Crystal record: AgSc2CSn (P4/mmm)

AgSc2CSn was derived from MgSc2CSn (P4/mmm) by replacing Mg by Ag.

We optimised the atoms and lattice with plane-wave PBEsol in VASP, keeping the symmetry. We then ran the hybrid HSE06 (VASP) on the result. For comparison we relaxed it with the machine-learned potential MACE-MPA-0 and r2SCAN (VASP).

Computing times, on virtual CPUs of a shared Intel Xeon server
Method | k-points | One run
PBEsol (VASP) | 8×8×8 | 89 s on 1 CPU
r2SCAN (VASP) | 8×8×8 | 3.9 min on 2 CPUs
HSE06 (VASP) | 8×8×8 | 19 min on 16 CPUs
MACE-MPA-0 | n/a | under 1 s on 1 CPU
One run is the wall time to compute the 5-atom cell from scratch, at fixed geometry with those k-points, plus any analysis of its bands, orbitals and charges, which differs between methods. HSE06 (VASP) takes its exact exchange from every second k-point along each axis.

The formation energy's elemental references include diamond-cubic C. HSE06 tends to make a metal's bands too wide and its moments too large, so a GGA is often nearer to measurement. The density of states is a broadened average over interpolated bands, and can be 20% or more from the value at the Fermi level itself.

The crystal is tetragonal (P4/mmm). Its primitive cell in fractional coordinates:
a, b, c = 4.466, 4.466, 4.373 Å; α, β, γ = 90°, 90°, 90°
C 0 0 0.5
Ag 0 0 0
Sc 0 0.5 0.5
Sc 0.5 0 0.5
Sn 0.5 0.5 0

Property | PBEsol | HSE06 | MACE-MPA-0 | r2SCAN
Formation energy (eV/atom) | −0.387 | n/a | −0.424 | −0.412
Volume per atom (Å³) | 17.44 | n/a | 17.97 | 18.07
Bulk modulus (GPa) | 106 | n/a | 100 | 103
Density of states at E_F (states/eV per atom) | 0.40 | 0.26 | n/a | 0.36
Shear modulus (GPa) | 61 | n/a | 65 | 59
Debye temperature from elasticity (K) | 398 | n/a | 413 | 393
Highest phonon at Γ (cm⁻¹) | 545 | n/a | 559 | n/a

It has no band gap in PBEsol. It has none in HSE06 either.

At 0 K, PBEsol finds no imaginary vibration at the zone centre.